Crystal record: ZnMoO3 (R-3)

This crystal was modelled from ZnTiO3 (R-3) by replacing Ti by Mo.

The geometry is from PBEsol (VASP, 520 eV cutoff) under symmetry constraints.

Computing times, on virtual CPUs of a shared Intel Xeon server
Method | k-points | One run
PBEsol (VASP) | 6×6×6 | not given
r2SCAN (Quantum ESPRESSO) | 6×6×6 | 19 min on 4 CPUs
mTASK (VASP) | 6×6×6 | not given
HSE06 (Quantum ESPRESSO) | 3×3×3 | 14 min on 16 CPUs
PBEsol+DMFT (w2dynamics) | 8×8×8 | not given
One run is the wall time to compute the 10-atom cell from scratch, at fixed geometry with those k-points, plus any analysis of its bands, orbitals and charges, which differs between methods. DMFT's k-points and times are for primitive cells, which can have fewer atoms, and one run covers its bands and all the iterations of its loop.

A machine-learned potential finds that this structure, once disturbed, distorts and gains at least 32 meV per atom.

Trigonal, R-3 (No. 148, hexagonal axes), with a = 4.894 Å, c = 15.288 Å
O 18f (0.0065, 0.3198, 0.2520)
Mo 6c (0, 0, 0.3404)
Zn 6c (0, 0, 0.1479)

Zn has 6 O at 1.98 to 2.22 Å; Mo has 6 O at 2.00 to 2.06 Å.

Property | PBEsol
Formation energy (eV/atom) | −1.668
Volume per atom (Å³) | 10.57
Highest TO phonon at Γ (cm⁻¹) | 683

It has no band gap in PBEsol. The hybrid r2SCANh in the program VASP has no result, as it ends with partly filled bands, in which exact exchange at long range can trap a run. The machine-learned potential PET-OMat-S has no result, as it relaxes the crystal to another structure. Dynamical mean-field theory (PBEsol+DMFT in w2dynamics; U = 3.7 eV and J = 0.53 eV on Mo d; a static U of 8 eV on O p) describes the paramagnet at 600 K. Such results depend on U and J, and some true Mott insulators stay metals. The paramagnet is a Fermi liquid. It has a mass enhancement of 1.4 and no large unscreened d moment.

At 0 K, PBEsol finds it unstable, with imaginary vibration at the zone centre (down to 291i cm⁻¹).